Relaxed structures: Cd7Se6Te

In Cd7Se6Te, every Cd atom was replaced by Mg, Zn, Hg or Pb. Each began in the structure of Cd7Se6Te, and the atoms and the lattice relaxed within its symmetry.

Mg7Se6Te (R3m), relaxed in HSE06:
{"group": "R3m", "cell": {"a": 4.259, "c": 73.134}, "sites": [["Mg", "3a", 0, 0, 0.1449], ["Mg", "3a", 0, 0, 0.2847], ["Mg", "3a", 0, 0, 0.4317], ["Mg", "3a", 0, 0, 0.5714], ["Mg", "3a", 0, 0, 0.7111], ["Mg", "3a", 0, 0, 0.8581], ["Mg", "3a", 0, 0, 0.9979], ["Se", "3a", 0, 0, 0.1096], ["Se", "3a", 0, 0, 0.2494], ["Se", "3a", 0, 0, 0.5362], ["Se", "3a", 0, 0, 0.6759], ["Se", "3a", 0, 0, 0.8229], ["Se", "3a", 0, 0, 0.9627], ["Te", "3a", 0, 0, 0.3935]]}

Zn7Se6Te (R3m), relaxed in HSE06:
{"group": "R3m", "cell": {"a": 4.077, "c": 69.908}, "sites": [["Se", "3a", 0, 0, 0.037], ["Se", "3a", 0, 0, 0.1773], ["Se", "3a", 0, 0, 0.3236], ["Se", "3a", 0, 0, 0.4639], ["Se", "3a", 0, 0, 0.7505], ["Se", "3a", 0, 0, 0.8907], ["Te", "3a", 0, 0, 0.6068], ["Zn", "3a", 0, 0, 0.0017], ["Zn", "3a", 0, 0, 0.142], ["Zn", "3a", 0, 0, 0.2885], ["Zn", "3a", 0, 0, 0.4285], ["Zn", "3a", 0, 0, 0.5689], ["Zn", "3a", 0, 0, 0.7151], ["Zn", "3a", 0, 0, 0.8554]]}

Hg7Se6Te (R3m), relaxed in HSE06:
{"group": "R3m", "cell": {"a": 4.408, "c": 75.58}, "sites": [["Hg", "3a", 0, 0, 0.0015], ["Hg", "3a", 0, 0, 0.142], ["Hg", "3a", 0, 0, 0.2882], ["Hg", "3a", 0, 0, 0.4285], ["Hg", "3a", 0, 0, 0.5693], ["Hg", "3a", 0, 0, 0.715], ["Hg", "3a", 0, 0, 0.8556], ["Se", "3a", 0, 0, 0.0369], ["Se", "3a", 0, 0, 0.1775], ["Se", "3a", 0, 0, 0.3233], ["Se", "3a", 0, 0, 0.464], ["Se", "3a", 0, 0, 0.7504], ["Se", "3a", 0, 0, 0.891], ["Te", "3a", 0, 0, 0.6067]]}

Pb7Se6Te (R3m), unstable to distortion according to a learned potential, relaxed in HSE06:
{"group": "R3m", "cell": {"a": 4.234, "c": 107.224}, "sites": [["Pb", "3a", 0, 0, 0.1431], ["Pb", "3a", 0, 0, 0.284], ["Pb", "3a", 0, 0, 0.4294], ["Pb", "3a", 0, 0, 0.5703], ["Pb", "3a", 0, 0, 0.7116], ["Pb", "3a", 0, 0, 0.8567], ["Pb", "3a", 0, 0, 0.9977], ["Se", "3a", 0, 0, 0.1097], ["Se", "3a", 0, 0, 0.2506], ["Se", "3a", 0, 0, 0.537], ["Se", "3a", 0, 0, 0.678], ["Se", "3a", 0, 0, 0.8233], ["Se", "3a", 0, 0, 0.9643], ["Te", "3a", 0, 0, 0.3943]]}

Hg7Se6Te (R3m), held on the lattice of Cd7Se6Te, relaxed in r2SCAN:
{"group": "R3m", "cell": {"a": 4.381, "c": 75.083}, "sites": [["Hg", "3a", 0, 0, 0.0017], ["Hg", "3a", 0, 0, 0.1419], ["Hg", "3a", 0, 0, 0.2885], ["Hg", "3a", 0, 0, 0.4285], ["Hg", "3a", 0, 0, 0.5691], ["Hg", "3a", 0, 0, 0.7151], ["Hg", "3a", 0, 0, 0.8553], ["Se", "3a", 0, 0, 0.037], ["Se", "3a", 0, 0, 0.1774], ["Se", "3a", 0, 0, 0.3235], ["Se", "3a", 0, 0, 0.464], ["Se", "3a", 0, 0, 0.7505], ["Se", "3a", 0, 0, 0.8909], ["Te", "3a", 0, 0, 0.6066]]}

Hg7Se6Te (R3m), held on the lattice of Cd7Se6Te, relaxed in PBEsol:
{"group": "R3m", "cell": {"a": 4.342, "c": 74.436}, "sites": [["Hg", "3a", 0, 0, 0.1447], ["Hg", "3a", 0, 0, 0.2849], ["Hg", "3a", 0, 0, 0.4309], ["Hg", "3a", 0, 0, 0.5715], ["Hg", "3a", 0, 0, 0.7115], ["Hg", "3a", 0, 0, 0.8581], ["Hg", "3a", 0, 0, 0.9984], ["Se", "3a", 0, 0, 0.1091], ["Se", "3a", 0, 0, 0.2495], ["Se", "3a", 0, 0, 0.536], ["Se", "3a", 0, 0, 0.6765], ["Se", "3a", 0, 0, 0.8226], ["Se", "3a", 0, 0, 0.963], ["Te", "3a", 0, 0, 0.3934]]}

Hg7Se6Te (R3m), held on the lattice of Cd7Se6Te, relaxed in HSE06:
{"group": "R3m", "cell": {"a": 4.386, "c": 75.245}, "sites": [["Hg", "3a", 0, 0, 0.1444], ["Hg", "3a", 0, 0, 0.285], ["Hg", "3a", 0, 0, 0.4307], ["Hg", "3a", 0, 0, 0.5715], ["Hg", "3a", 0, 0, 0.7118], ["Hg", "3a", 0, 0, 0.858], ["Hg", "3a", 0, 0, 0.9985], ["Se", "3a", 0, 0, 0.109], ["Se", "3a", 0, 0, 0.2496], ["Se", "3a", 0, 0, 0.5361], ["Se", "3a", 0, 0, 0.6766], ["Se", "3a", 0, 0, 0.8225], ["Se", "3a", 0, 0, 0.9631], ["Te", "3a", 0, 0, 0.3933]]}
